Orthorhombic VMnIrRh from first principles

The starting structure is a calculated one from the Alexandria database (agm005187192).

Structure relaxed by PBEsol in the program VASP. Relaxed separately: the machine-learned potential PET-OMat-S and LDA (our DFT code).

Computing times, on virtual CPUs of a shared AMD EPYC server
Method | k-points | One run
PBEsol (VASP) | 11×10×10 | not given
LDA (our DFT code) | 11×10×10 | 44 s on 1 CPU
r2SCAN+SOC (VASP) | 11×10×10 | not given
v2-sregTM (VASP) | 11×10×10 | not given
r2SCAN (our DFT code) | 11×10×10 | 85 s on 1 CPU
PET-OMat-S | n/a | under 1 s on 1 CPU
PBEsol+DMFT (w2dynamics) | 14×12×12 | not given
One run is the wall time to compute the 4-atom cell from scratch, at fixed geometry with those k-points, plus any analysis of its bands, orbitals and charges, which differs between methods. DMFT's k-points and times are for primitive cells, which can have fewer atoms, and one run covers its bands and all the iterations of its loop.

The formation energy's elemental references include antiferromagnetic fcc Mn. The Fermi velocity is from interpolated bands, which at times puts it 10 to 20% too low. The density of states is a broadened average over interpolated bands, and can be 20% or more from the value at the Fermi level itself. Bulk VMnIrRh was computed with parallel spins. At its relaxed geometry under PBEsol, the lower of two antiparallel starts ends about 40 meV per magnetic atom higher, and no other order was tried.

The crystal is orthorhombic (Pmmm). Its primitive cell in POSCAR format:
VMnIrRh
1.0
-3.6225 0 0
0 -3.7686 0
0 0 3.7848
V Mn Rh Ir
1 1 1 1
Direct
0 0 0
0 0.5 0.5
0.5 0 0.5
0.5 0.5 0

Property | Method and value
Formation energy (eV/atom) | PET-OMat-S gives −0.376, LDA gives −0.340
Spin moment per atom (μB) | LDA gives 0.34
Volume per atom (Å³) | PET-OMat-S gives 13.41, LDA gives 12.54
Bulk modulus (GPa) | PET-OMat-S gives 205, LDA gives 290
Density of states at E_F (states/eV per atom) | LDA gives 0.85
Shear modulus (GPa) | PET-OMat-S gives 121, LDA gives 166
Debye temperature from elasticity (K) | PET-OMat-S gives 435, LDA gives 504
Highest phonon at Γ (cm⁻¹) | PET-OMat-S gives 238, LDA gives 239
Mean Fermi velocity (10⁵ m/s) | LDA gives 4.3

The hybrid HSE06 in our DFT code has no result, as its electronic state failed the program's own checks. Dynamical mean-field theory (PBEsol+DMFT in w2dynamics; U = 6 eV and J = 0.76 eV on Mn d; U = 4.5 eV and J = 0.67 eV on Rh d; U = 4.9 eV and J = 0.64 eV on V d) describes the paramagnet at 600 K. Such results depend on U and J. The paramagnet is a metal whose quasiparticles are damped, so its mass enhancement is rough. It has a mass enhancement of 3.2 and unscreened d moments of up to 1.9 μB.

At 0 K, PBEsol finds no imaginary vibration at the zone centre.